Computed properties of Pd5Ni2Si2Ge2 (P3m1)

Pd5Ni2Si2Ge2 was derived from Co5Ni2Si2Ge2 (P3m1; itself made from Co7Ge4 by substitution) by replacing Co by Pd.

Structure relaxed by r2SCAN in the program VASP. Relaxed separately: PBEsol (VASP) and the machine-learned potential MACE-MPA-0.

Computing times, on virtual CPUs of a shared Intel Xeon server
Method | k-points | One run
r2SCAN (VASP) | 10×10×4 | 3.3 min on 8 CPUs
PBEsol (VASP) | 10×10×4 | 3 min on 4 CPUs
revTPSS (VASP) | 10×10×4 | 5.4 min on 6 CPUs
MACE-MPA-0 | n/a | under 1 s on 1 CPU
One run is the wall time to compute the 11-atom cell from scratch, at fixed geometry with those k-points, plus any analysis of its bands, orbitals and charges, which differs between methods.

An atom moved by 1.0 Å as the cell relaxed, so its bonds may not be those that it was built with. The properties listed below are for a state with no moment on Ni. The density of states is a broadened average over interpolated bands, and can be 20% or more from the value at the Fermi level itself.

data_Pd5Ni2Si2Ge2
_symmetry_space_group_name_H-M 'P3m1'
_symmetry_Int_Tables_number 156
_cell_length_a 3.922
_cell_length_b 3.922
_cell_length_c 12.263
_cell_angle_alpha 90
_cell_angle_beta 90
_cell_angle_gamma 120
loop_
_atom_site_label
_atom_site_fract_x
_atom_site_fract_y
_atom_site_fract_z
Si1 0.6667 0.3333 0.7259
Si2 0.6667 0.3333 0.1753
Pd1 0 0 0.9135
Pd2 0 0 0.3759
Pd3 0.6667 0.3333 0.5326
Pd4 0.3333 0.6667 0.7826
Pd5 0.3333 0.6667 0.2424
Ni1 0 0 0.1234
Ni2 0 0 0.6654
Ge1 0.3333 0.6667 0.006
Ge2 0.3333 0.6667 0.457

Formation energy (eV/atom): r2SCAN gives −0.359, PBEsol gives −0.421, MACE-MPA-0 gives −0.385
Volume per atom (Å³): r2SCAN gives 14.85, PBEsol gives 14.50, MACE-MPA-0 gives 15.05
Density of states within 0.4 eV of E_F (states/eV per atom): r2SCAN gives 0.35, PBEsol gives 0.38

It has no band gap in r2SCAN, and the states at the Fermi level are mainly Pd d and Ni d.

At 0 K, MACE-MPA-0 finds it unstable against strain.